Computed properties of Co4Pd (Immm)

The starting structure is that of Co (Fm-3m), with 1/5 of the Co replaced by Pd in one ordered arrangement.

The geometry is from PBE (VASP, 450 eV cutoff) under symmetry constraints. Values from the machine-learned potential MACE-MPA-0 follow a separate relaxation.

Computing times, on virtual CPUs of a shared server
Method | k-points | One run
PBE (VASP) | 15×15×15 | 3 min on 8 CPUs
MACE-MPA-0 | n/a | under 1 s on 1 CPU
One run is the wall time to compute the 5-atom cell from scratch, at fixed geometry with those k-points, plus any analysis of its bands, orbitals and charges, which differs between methods.

The density of states is a broadened average over interpolated bands, and can be 20% or more from the value at the Fermi level itself. The spins were started parallel, and another order may lie lower.

The crystal is orthorhombic (Immm). Its primitive cell in POSCAR format:
Co4Pd
1.0
-2.5858 0 0
0 3.5321 0
1.2929 -1.766 -6.5098
Co Pd
4 1
Direct
0.8871 0.8871 0.7743
0.2975 0.2975 0.595
0.7025 0.7025 0.405
0.1129 0.1129 0.2257
0.5 0.5 0

Property | PBE | MACE-MPA-0
Formation energy (eV/atom) | 0.048 | 0.053
Spin moment per atom (μB) | 1.43 | n/a
Volume per atom (Å³) | 11.89 | 11.98
Bulk modulus (GPa) | n/a | 182
Density of states at E_F (states/eV per atom) | 1.11 | n/a

It has no band gap in PBE, and the states at the Fermi level are mainly Co d.

At 0 K, MACE-MPA-0 finds no imaginary vibration in a supercell of 80 atoms. In PBE it is unstable against its elements.